Relaxed structures: Y2BiO2

In Y2BiO2, one Y atom in 10 was replaced by Mg, Mn or Ru. All runs used one cell of 25 atoms, in which the atoms and the lattice relaxed.

Mg substituting for Y in Y2BiO2 (I4/mmm), 1 in 10, relaxed in r2SCAN:
{"group": "I4", "cell": {"a": 8.591, "c": 13.742}, "sites": [["Bi", "2a", 0, 0, 0.198], ["Bi", "8c", 0.0978, 0.6988, 0.6988], ["Mg", "2a", 0, 0, 0.9049], ["O", "4b", 0, 0.5, 0.4471], ["O", "8c", 0.0979, 0.2009, 0.4469], ["O", "8c", 0.0998, 0.1989, 0.9512], ["Y", "2a", 0, 0, 0.5268], ["Y", "8c", 0.1002, 0.6987, 0.0289], ["Y", "8c", 0.106, 0.698, 0.3682]]}

Mg substituting for Y in Y2BiO2 (I4/mmm), 1 in 10, relaxed in PBEsol:
{"group": "I4", "cell": {"a": 8.523, "c": 13.588}, "sites": [["Bi", "2a", 0, 0, 0.1981], ["Bi", "8c", 0.098, 0.7004, 0.6994], ["Mg", "2a", 0, 0, 0.8998], ["O", "4b", 0, 0.5, 0.4475], ["O", "8c", 0.098, 0.2009, 0.4472], ["O", "8c", 0.0999, 0.1993, 0.951], ["Y", "2a", 0, 0, 0.5277], ["Y", "8c", 0.1001, 0.6992, 0.0294], ["Y", "8c", 0.1054, 0.6982, 0.3678]]}

Mg substituting for Y in Y2BiO2 (I4/mmm), 1 in 10, relaxed in HSE06:
{"group": "I4", "cell": {"a": 8.572, "c": 13.761}, "sites": [["Bi", "2a", 0, 0, 0.198], ["Bi", "8c", 0.0976, 0.6994, 0.6989], ["Mg", "2a", 0, 0, 0.9045], ["O", "4b", 0, 0.5, 0.4471], ["O", "8c", 0.0979, 0.201, 0.4469], ["O", "8c", 0.0999, 0.1991, 0.9514], ["Y", "2a", 0, 0, 0.526], ["Y", "8c", 0.1002, 0.6988, 0.0283], ["Y", "8c", 0.1059, 0.698, 0.3688]]}

Mn substituting for Y in Y2BiO2 (I4/mmm), 1 in 10, spin-polarized, relaxed in r2SCAN:
{"group": "I4", "cell": {"a": 8.601, "c": 13.463}, "sites": [["Bi", "2a", 0, 0, 0.1959], ["Bi", "8c", 0.0963, 0.6992, 0.6975], ["Mn", "2a", 0, 0, 0.9298], ["O", "4b", 0, 0.5, 0.4463], ["O", "8c", 0.0962, 0.1946, 0.951], ["O", "8c", 0.1001, 0.2008, 0.4442], ["Y", "2a", 0, 0, 0.5264], ["Y", "8c", 0.1039, 0.6925, 0.0331], ["Y", "8c", 0.1046, 0.6973, 0.363]]}

Mn substituting for Y in Y2BiO2 (I4/mmm), 1 in 10, spin-polarized, relaxed in PBEsol:
{"group": "I4", "cell": {"a": 8.531, "c": 13.321}, "sites": [["Bi", "2a", 0, 0, 0.196], ["Bi", "8c", 0.097, 0.7002, 0.6979], ["Mn", "2a", 0, 0, 0.9298], ["O", "4b", 0, 0.5, 0.4464], ["O", "8c", 0.0965, 0.1952, 0.9505], ["O", "8c", 0.1, 0.2008, 0.4442], ["Y", "2a", 0, 0, 0.5271], ["Y", "8c", 0.1038, 0.6931, 0.0334], ["Y", "8c", 0.1043, 0.6974, 0.3626]]}

Mn substituting for Y in Y2BiO2 (I4/mmm), 1 in 10, spin-polarized, relaxed in HSE06:
{"group": "I4", "cell": {"a": 8.578, "c": 13.476}, "sites": [["Bi", "2a", 0, 0, 0.1959], ["Bi", "8c", 0.0954, 0.6996, 0.6975], ["Mn", "2a", 0, 0, 0.9287], ["O", "4b", 0, 0.5, 0.4464], ["O", "8c", 0.0961, 0.1942, 0.951], ["O", "8c", 0.1002, 0.2009, 0.4443], ["Y", "2a", 0, 0, 0.5258], ["Y", "8c", 0.1038, 0.6925, 0.0328], ["Y", "8c", 0.1044, 0.6975, 0.3636]]}

Ru substituting for Y in Y2BiO2 (I4/mmm), 1 in 10, spin-polarized, relaxed in r2SCAN:
{"group": "I4", "cell": {"a": 8.617, "c": 13.661}, "sites": [["Bi", "2a", 0, 0, 0.1986], ["Bi", "8c", 0.0965, 0.697, 0.6985], ["O", "4b", 0, 0.5, 0.4465], ["O", "8c", 0.099, 0.2004, 0.4466], ["O", "8c", 0.1014, 0.203, 0.9509], ["Ru", "2a", 0, 0, 0.9132], ["Y", "2a", 0, 0, 0.5272], ["Y", "8c", 0.1016, 0.6955, 0.0306], ["Y", "8c", 0.1021, 0.6994, 0.3653]]}

Ru substituting for Y in Y2BiO2 (I4/mmm), 1 in 10, spin-polarized, relaxed in PBEsol:
{"group": "I4", "cell": {"a": 8.542, "c": 13.441}, "sites": [["Bi", "2a", 0, 0, 0.1982], ["Bi", "8c", 0.0964, 0.7021, 0.6999], ["O", "4b", 0, 0.5, 0.4474], ["O", "8c", 0.0996, 0.2005, 0.4465], ["O", "8c", 0.1008, 0.2026, 0.9501], ["Ru", "2a", 0, 0, 0.9089], ["Y", "2a", 0, 0, 0.5281], ["Y", "8c", 0.1016, 0.6992, 0.3645], ["Y", "8c", 0.1018, 0.6966, 0.0315]]}

Ru substituting for Y in Y2BiO2 (I4/mmm), 1 in 10, spin-polarized, relaxed in HSE06:
{"group": "I4", "cell": {"a": 8.603, "c": 13.772}, "sites": [["Bi", "2a", 0, 0, 0.1984], ["Bi", "8c", 0.0967, 0.6945, 0.6982], ["O", "4b", 0, 0.5, 0.4458], ["O", "8c", 0.0979, 0.2004, 0.4468], ["O", "8c", 0.103, 0.2049, 0.9519], ["Ru", "2a", 0, 0, 0.9144], ["Y", "2a", 0, 0, 0.526], ["Y", "8c", 0.1006, 0.6963, 0.0285], ["Y", "8c", 0.1027, 0.6996, 0.367]]}
